Relaxed structures: ScN

In ScN, a fraction x of the Sc atoms was replaced by In. Every composition used one cell of 8 atoms with 4 of these sites, and the atoms and the lattice relaxed.

ScN (Fm-3m), relaxed in PW91 (VASP):
{"group": "Fm-3m", "cell": {"a": 4.515}, "sites": [["N", "4b", 0, 0, 0.5], ["Sc", "4a", 0, 0, 0]]}

Sc3InN4 (Pm-3m), relaxed in PBE (our DFT code):
{"group": "Pm-3m", "cell": {"a": 4.566}, "sites": [["In", "1a", 0, 0, 0], ["N", "1b", 0.5, 0.5, 0.5], ["N", "3d", 0, 0, 0.5], ["Sc", "3c", 0, 0.5, 0.5]]}

ScInN2 (P4/mmm), relaxed in PBE (our DFT code):
{"group": "P4/mmm", "cell": {"a": 3.252, "c": 4.655}, "sites": [["In", "1d", 0.5, 0.5, 0.5], ["N", "1b", 0, 0, 0.5], ["N", "1c", 0.5, 0.5, 0], ["Sc", "1a", 0, 0, 0]]}

ScInN2 (P4/mmm), relaxed in PW91 (VASP):
{"group": "P4/mmm", "cell": {"a": 3.254, "c": 4.658}, "sites": [["In", "1d", 0.5, 0.5, 0.5], ["N", "1b", 0, 0, 0.5], ["N", "1c", 0.5, 0.5, 0], ["Sc", "1a", 0, 0, 0]]}

ScIn3N4 (Pm-3m), relaxed in PBE (our DFT code):
{"group": "Pm-3m", "cell": {"a": 4.665}, "sites": [["In", "3c", 0, 0.5, 0.5], ["N", "1b", 0.5, 0.5, 0.5], ["N", "3d", 0, 0, 0.5], ["Sc", "1a", 0, 0, 0]]}

InN (Fm-3m), relaxed in PW91 (VASP):
{"group": "Fm-3m", "cell": {"a": 4.708}, "sites": [["In", "4a", 0, 0, 0], ["N", "4b", 0, 0, 0.5]]}
